TaNbS5 (I4mm)

This crystal was derived from TaNbO5 (I4mm; itself made from Ta2O5 by substitution) by replacing O by S.

The geometry is from PBE (VASP, 520 eV cutoff) under symmetry constraints. Values from the machine-learned potential SevenNet-l3i5 follow a separate relaxation.

Computing times, on virtual CPUs of a shared server
Method | k-points | One run
PBE (VASP) | 8×8×8 | 4.2 min on 2 CPUs
SevenNet-l3i5 | n/a | under 1 s on 1 CPU
One run is the wall time to compute the 7-atom cell from scratch, at fixed geometry with those k-points, plus any analysis of its bands, orbitals and charges, which differs between methods.

A machine-learned potential finds that this structure, once disturbed, distorts and gains at least 170 meV per atom. The density of states is a broadened average over interpolated bands, and can be 20% or more from the value at the Fermi level itself. The formation energy's elemental references include the S8 molecule.

The crystal is tetragonal (I4mm). Its primitive cell in POSCAR format:
TaNbS5
1.0
-3.2491 3.2491 5.7155
3.2491 -3.2491 5.7155
3.2491 3.2491 -5.7155
S Nb Ta
5 1 1
Direct
0.0004 0.0004 0
0.5002 0.9986 0
0.9986 0.5002 0
0.9986 0.9986 0.4984
0.5002 0.5002 0.5016
0.2013 0.2013 0
0.8008 0.8008 0

At 0 K, SevenNet-l3i5 finds it unstable, with imaginary vibration at the zone centre (down to 87i cm⁻¹).

Method | Formation energy (eV/atom) | Volume per atom (Å³) | Density of states at E_F (states/eV per atom)
PBE | −0.516 | 34.48 | 0.45
SevenNet-l3i5 | −0.521 | 35.17 | n/a

It has no band gap in PBE, and the states at the Fermi level are mainly S p, Nb d and Ta d.